Relaxed structures: Mn5Fe2Ni3

In Mn5Fe2Ni3, every Ni atom was replaced by Co or Pt. Each began in the structure of Mn5Fe2Ni3, and the atoms and the lattice relaxed within its symmetry.

Mn5Fe2Pt3 (P4/mmm), held on the lattice of Mn5Fe2Ni3, spin-polarized, relaxed in PBEsol:
{"group": "P4/mmm", "cell": {"a": 2.846, "c": 13.983}, "sites": [["Fe", "2h", 0.5, 0.5, 0.3053], ["Mn", "1a", 0, 0, 0], ["Mn", "2g", 0, 0, 0.2198], ["Mn", "2g", 0, 0, 0.3914], ["Pt", "1d", 0.5, 0.5, 0.5], ["Pt", "2h", 0.5, 0.5, 0.1102]]}
